Crystal record: Zr6VGa2 (P-62m)

The starting structure is a calculated one from the Alexandria database (agm002323225).

How was it computed?
PBEsol: plane-wave DFT, gave the structure
HSE06: hybrid DFT, at the PBEsol geometry
MACE-MPA-0: machine-learned potential, relaxed for itself
r2SCAN: meta-GGA DFT, relaxed for itself

Computing times, on virtual CPUs of a shared AMD EPYC server
Method | k-points | One run
PBEsol | 5×5×9 | 40 s on 1 CPU
r2SCAN | 5×5×9 | 43 s on 1 CPU
HSE06 | 5×5×9 | 1.8 min on 6 CPUs
MACE-MPA-0 | n/a | under 1 s on 1 CPU
PBEsol+DMFT (w2dynamics) | 10×6×6 | not given
One run is the wall time to compute the 9-atom cell from scratch, at fixed geometry with those k-points, plus any analysis of its bands, orbitals and charges, which differs between methods. DMFT's k-points and times are for primitive cells, which can have fewer atoms, and one run covers its bands and all the iterations of its loop.

HSE06 tends to make a metal's bands too wide and its moments too large, so a GGA is often nearer to measurement. The density of states is a broadened average over interpolated bands, and can be 20% or more from the value at the Fermi level itself.

What does the calculation predict?
Property | PBEsol | HSE06 | MACE-MPA-0 | r2SCAN
Formation energy (eV/atom) | −0.281 | n/a | −0.264 | −0.299
Volume per atom (Å³) | 19.77 | n/a | 20.28 | 20.59
Bulk modulus (GPa) | 111 | n/a | 90 | 106
Density of states at E_F (states/eV per atom) | 1.02 | 0.66 | n/a | 0.90
Shear modulus (GPa) | 39 | n/a | 33 | 38
Debye temperature from elasticity (K) | 294 | n/a | 274 | 291

It has no band gap in PBEsol, and the states at the Fermi level are mainly Zr d. It has none in HSE06 either. Dynamical mean-field theory (PBEsol+DMFT in w2dynamics; U = 4.9 eV and J = 0.64 eV on V d) describes the paramagnet at 600 K. Such results depend on U and J. The paramagnet is a Fermi liquid. It has a mass enhancement of 1.0 and no large unscreened d moment.

What is known of its stability?
At 0 K, PBEsol finds no imaginary vibration at the zone centre.

Where are the atoms?
The crystal is hexagonal (P-62m). Its primitive cell in JSON:
{"lattice_angstrom": [[7.5332, 0.0, 0.0], [-3.7666, 6.5239, 0.0], [0.0, 0.0, 3.6202]], "species": ["V", "Ga", "Ga", "Zr", "Zr", "Zr", "Zr", "Zr", "Zr"], "fractional": [[0.0, 0.0, 0.0], [0.3333, 0.6667, 0.5], [0.6667, 0.3333, 0.5], [0.3976, 0.0, 0.0], [0.6024, 0.6024, 0.0], [0.0, 0.3976, 0.0], [0.7443, 0.0, 0.5], [0.2557, 0.2557, 0.5], [0.0, 0.7443, 0.5]]}